MgAgPO4 (Cmcm)

This crystal was modelled from CaAgPO4 (Cmcm; itself made from CaAgAsO4 by substitution) by replacing Ca by Mg.

How was it computed?
VASP relaxed the cell in PBEsol, with PBE PAW potentials (O, Mg, P, Ag), a 520 eV cutoff, Gaussian smearing of 0.02 eV. That geometry also served for the hybrid HSE06@PBE (GPAW). A copy was also relaxed with the machine-learned potential MACE-MPA-0+D3(BJ).

Computing times, on virtual CPUs of a shared server
Method | k-points | One run
PBEsol (VASP) | 5×5×4 | not given
HSE06@PBE (GPAW) | 3×3×2 | 3 min on 4 CPUs
MACE-MPA-0+D3(BJ) | n/a | under 1 s on 1 CPU
One run is the wall time to compute the 14-atom cell from scratch, at fixed geometry with those k-points, plus any analysis of its bands, orbitals and charges, which differs between methods.

The formation energy's elemental references include orthorhombic P.

Where are the atoms?
The crystal is orthorhombic, Cmcm (No. 63), with a = 5.354 Å, b = 8.685 Å, c = 6.679 Å. Its sites are O 8f (0, 0.226, 0.566), 8g (0.264, 0.059, 1/4); P 4c (0, 0.668, 1/4); Mg 4a (0, 0, 0); Ag 4c (0, 0.323, 1/4). Mg has 6 O at 2.01 to 2.25 Å; Ag has 4 O at 2.27 to 2.41 Å; P has 4 O at 1.54 to 1.58 Å.

What is known of its stability?
At 0 K, MACE-MPA-0+D3(BJ) finds no imaginary vibration in a supercell of 56 atoms.

What does the calculation predict?
Band gap (eV): PBEsol gives 1.77, HSE06@PBE gives 3.68
Formation energy (eV/atom): PBEsol gives −2.065, MACE-MPA-0+D3(BJ) gives −2.191
Volume per atom (Å³): PBEsol gives 11.09, MACE-MPA-0+D3(BJ) gives 11.34
Bulk modulus (GPa): MACE-MPA-0+D3(BJ) gives 113
Harmonic-mean electron mass (m_e): PBEsol gives 0.395

In PBEsol the gap is indirect; the valence edge is mainly Ag d and O p; the conduction edge is mainly Ag s and O s.